Relaxed structures: VGe2

In VGe2, every V atom was replaced by Nb, Ta or W. Each began in the structure of VGe2, and the atoms and the lattice relaxed within its symmetry.

VGe2 (I4/mmm), relaxed in mBEEF (VASP):
{"group": "I4/mmm", "cell": {"a": 3.227, "c": 8.155}, "sites": [["Ge", "4e", 0, 0, 0.3399], ["V", "2a", 0, 0, 0]]}

VGe2 (I4/mmm), relaxed in HISS+SOC (our DFT code):
{"group": "I4/mmm", "cell": {"a": 3.216, "c": 8.115}, "sites": [["Ge", "4e", 0, 0, 0.3401], ["V", "2a", 0, 0, 0]]}

NbGe2 (I4/mmm), relaxed in mBEEF (VASP):
{"group": "I4/mmm", "cell": {"a": 3.361, "c": 8.436}, "sites": [["Ge", "4e", 0, 0, 0.3355], ["Nb", "2a", 0, 0, 0]]}

NbGe2 (I4/mmm), relaxed in r2SCAN+SOC (our DFT code):
{"group": "I4/mmm", "cell": {"a": 3.386, "c": 8.509}, "sites": [["Ge", "4e", 0, 0, 0.3362], ["Nb", "2a", 0, 0, 0]]}

NbGe2 (I4/mmm), relaxed in HISS+SOC (our DFT code):
{"group": "I4/mmm", "cell": {"a": 3.361, "c": 8.43}, "sites": [["Ge", "4e", 0, 0, 0.336], ["Nb", "2a", 0, 0, 0]]}

TaGe2 (I4/mmm), relaxed in LDA (GPAW):
{"group": "I4/mmm", "cell": {"a": 3.335, "c": 8.381}, "sites": [["Ge", "4e", 0, 0, 0.3361], ["Ta", "2a", 0, 0, 0]]}

TaGe2 (I4/mmm), relaxed in mBEEF (VASP):
{"group": "I4/mmm", "cell": {"a": 3.351, "c": 8.387}, "sites": [["Ge", "4e", 0, 0, 0.3356], ["Ta", "2a", 0, 0, 0]]}

TaGe2 (I4/mmm), relaxed in r2SCAN+SOC (our DFT code):
{"group": "I4/mmm", "cell": {"a": 3.377, "c": 8.461}, "sites": [["Ge", "4e", 0, 0, 0.3361], ["Ta", "2a", 0, 0, 0]]}

TaGe2 (I4/mmm), relaxed in HISS+SOC (our DFT code):
{"group": "I4/mmm", "cell": {"a": 3.36, "c": 8.401}, "sites": [["Ge", "4e", 0, 0, 0.3356], ["Ta", "2a", 0, 0, 0]]}

WGe2 (I4/mmm), relaxed in mBEEF (VASP):
{"group": "I4/mmm", "cell": {"a": 3.302, "c": 8.107}, "sites": [["Ge", "4e", 0, 0, 0.3379], ["W", "2a", 0, 0, 0]]}

WGe2 (I4/mmm), relaxed in HISS+SOC (our DFT code):
{"group": "I4/mmm", "cell": {"a": 3.302, "c": 8.102}, "sites": [["Ge", "4e", 0, 0, 0.3378], ["W", "2a", 0, 0, 0]]}

NbGe2 (I4/mmm), held on the lattice of VGe2, relaxed in r2SCAN (our DFT code):
{"group": "I4/mmm", "cell": {"a": 3.259, "c": 8.178}, "sites": [["Ge", "4e", 0, 0, 0.334], ["Nb", "2a", 0, 0, 0]]}

NbGe2 (I4/mmm), held on the lattice of VGe2, relaxed in PBEsol (our DFT code):
{"group": "I4/mmm", "cell": {"a": 3.238, "c": 8.165}, "sites": [["Ge", "4e", 0, 0, 0.3339], ["Nb", "2a", 0, 0, 0]]}

NbGe2 (I4/mmm), held on the lattice of VGe2, relaxed in LDA (GPAW):
{"group": "I4/mmm", "cell": {"a": 3.212, "c": 8.108}, "sites": [["Ge", "4e", 0, 0, 0.334], ["Nb", "2a", 0, 0, 0]]}

NbGe2 (I4/mmm), held on the lattice of VGe2, relaxed in mBEEF (VASP):
{"group": "I4/mmm", "cell": {"a": 3.227, "c": 8.157}, "sites": [["Ge", "4e", 0, 0, 0.3346], ["Nb", "2a", 0, 0, 0]]}

NbGe2 (I4/mmm), held on the lattice of VGe2, relaxed in r2SCAN+SOC (our DFT code):
{"group": "I4/mmm", "cell": {"a": 3.258, "c": 8.181}, "sites": [["Ge", "4e", 0, 0, 0.3339], ["Nb", "2a", 0, 0, 0]]}

NbGe2 (I4/mmm), held on the lattice of VGe2, relaxed in HSE06 (our DFT code):
{"group": "I4/mmm", "cell": {"a": 3.239, "c": 8.154}, "sites": [["Ge", "4e", 0, 0, 0.3339], ["Nb", "2a", 0, 0, 0]]}

NbGe2 (I4/mmm), held on the lattice of VGe2, relaxed in HISS+SOC (our DFT code):
{"group": "I4/mmm", "cell": {"a": 3.215, "c": 8.115}, "sites": [["Ge", "4e", 0, 0, 0.3335], ["Nb", "2a", 0, 0, 0]]}
